Magnetic moments of Cr6BC3 (Amm2)

The starting structure is Materials Project mp-1226023.

Method
VASP relaxed the atoms and the lattice in PBE, with PBE PAW potentials (B, C, Cr_pv), a 520 eV cutoff, Gaussian smearing of 0.1 eV and 4×10×10 k-points along the computed cell's own vectors. The spins are collinear and spin–orbit coupling is left out, so no moment has an orbital part. An atom's moment is the part within a sphere round it, so the atoms' moments needn't add up to the cell's.

Computing times, on virtual CPUs of a shared Intel Xeon server
Method | k-points | Work | Runs | Total CPU time
PBE (VASP) | 4×10×10 | 1 cell of 10 atoms, relaxed | 7 | 4.3 h
A total includes any relaxation, mostly from another method's geometry, and further runs for band edges, spin states, other properties or references, whose cells and meshes can differ.

The PBE formation energy is against the pure elements, each relaxed by the same method, and has no fitted corrections. In a test on known compounds, such values lay typically 0.05 eV per atom from measured enthalpies, and over 0.18 in one case of ten. It doesn't show whether the crystal is stable against other compounds.

Structure
The crystal is orthorhombic (Amm2). Its 10-atom cell in POSCAR format:
Cr6BC3
1.0
6.9289 0 0
0 1.4221 4.6038
0 -1.4221 4.6038
B C Cr
1 3 6
Direct
0.5 0.2442 0.2442
0.7573 0.5025 0.5025
0.2427 0.5025 0.5025
0 0.7535 0.7535
0.8145 0.1454 0.1454
0.6827 0.8628 0.8628
0.1855 0.1454 0.1454
0.3173 0.8628 0.8628
0 0.397 0.397
0.5 0.584 0.584

Spin moments in μB, in the same order of atoms:
PBE: 0.00 0.00 0.00 0.00 0.00 0.00 0.00 0.00 0.00 0.00

Results
Property | Method and value
Net spin moment of the 10-atom cell | PBE gives 0.00 μB
Formation energy | PBE gives −0.162 eV/atom
Volume | PBE gives 9.07 Å³ per atom

In PBE the state given has no atom with a moment of 0.1 μB or more, and no gap or one of under 0.1 eV. Its spins started with sizes of 3 μB on Cr. The crystal was first relaxed from a start with parallel spins, and two other patterns of signs were then tried at that geometry. Both ended with much the same moments as the first. An order that wasn't tried may lie lower. The relaxation kept the symmetry of the atoms and their starting spins. Any distortions of under 0.02 Å were then averaged out.